Relaxed structures: Ba2CaWO6

In Ba2CaWO6, every Ca atom was replaced by Cu or Pb. Each began in the structure of Ba2CaWO6, and the atoms and the lattice relaxed within its symmetry.

Ba2CuWO6 (I4/m), spin-polarized, relaxed in PBEsol (VASP):
{"group": "I4/m", "cell": {"a": 5.524, "c": 8.676}, "sites": [["Ba", "4d", 0, 0.5, 0.25], ["Cu", "2a", 0, 0, 0], ["O", "4e", 0, 0, 0.2786], ["O", "8h", 0.2455, 0.249, 0.5], ["W", "2b", 0, 0, 0.5]]}

Ba2PbWO6 (I4/m), held on the lattice of Ba2CaWO6, relaxed in PBEsol (VASP):
{"group": "I4/m", "cell": {"a": 5.886, "c": 8.429}, "sites": [["Ba", "4d", 0, 0.5, 0.25], ["O", "4e", 0, 0, 0.2749], ["O", "8h", 0.152, 0.7126, 0.5], ["Pb", "2a", 0, 0, 0], ["W", "2b", 0, 0, 0.5]]}
